Relaxed structures: SrNiO3

In SrNiO3, a fraction x of the Sr atoms was replaced by Ba. Every composition used one cell of 10 atoms with 2 of these sites, and the atoms and the lattice relaxed.

SrNiO3 (Pm-3m), spin-polarized, relaxed in PBEsol+U (VASP) (doubtful):
{"group": "Pm-3m", "cell": {"a": 3.794}, "sites": [["Ni", "1b", 0.5, 0.5, 0.5], ["O", "3c", 0, 0.5, 0.5], ["Sr", "1a", 0, 0, 0]]}

SrNiO3 (Pm-3m), spin-polarized, relaxed in TM (VASP):
{"group": "Pm-3m", "cell": {"a": 3.81}, "sites": [["Ni", "1b", 0.5, 0.5, 0.5], ["O", "3c", 0, 0.5, 0.5], ["Sr", "1a", 0, 0, 0]]}

BaSrNi2O6 (Fm-3m), spin-polarized, relaxed in PBEsol (our DFT code) (doubtful):
{"group": "Fm-3m", "cell": {"a": 7.658}, "sites": [["Ba", "4a", 0, 0, 0], ["Ni", "8c", 0.25, 0.25, 0.25], ["O", "24d", 0, 0.25, 0.25], ["Sr", "4b", 0, 0, 0.5]]}

BaSrNi2O6 (Fm-3m), spin-polarized, relaxed in TM (VASP) (doubtful):
{"group": "Fm-3m", "cell": {"a": 7.719}, "sites": [["Ba", "4a", 0, 0, 0], ["Ni", "8c", 0.25, 0.25, 0.25], ["O", "24d", 0, 0.25, 0.25], ["Sr", "4b", 0, 0, 0.5]]}

BaSrNi2O6 (Fm-3m), spin-polarized, relaxed in HSE06 (our DFT code) (doubtful):
{"group": "Fm-3m", "cell": {"a": 7.761}, "sites": [["Ba", "4a", 0, 0, 0], ["Ni", "8c", 0.25, 0.25, 0.25], ["O", "24d", 0, 0.25, 0.25], ["Sr", "4b", 0, 0, 0.5]]}

BaSrNi2O6 (Fm-3m), spin-polarized, relaxed in HSE12s (our DFT code) (doubtful):
{"group": "Fm-3m", "cell": {"a": 7.802}, "sites": [["Ba", "4a", 0, 0, 0], ["Ni", "8c", 0.25, 0.25, 0.25], ["O", "24d", 0, 0.25, 0.25], ["Sr", "4b", 0, 0, 0.5]]}

BaNiO3 (Pm-3m), spin-polarized, relaxed in PBEsol+U (VASP) (doubtful):
{"group": "Pm-3m", "cell": {"a": 3.915}, "sites": [["Ba", "1a", 0, 0, 0], ["Ni", "1b", 0.5, 0.5, 0.5], ["O", "3c", 0, 0.5, 0.5]]}
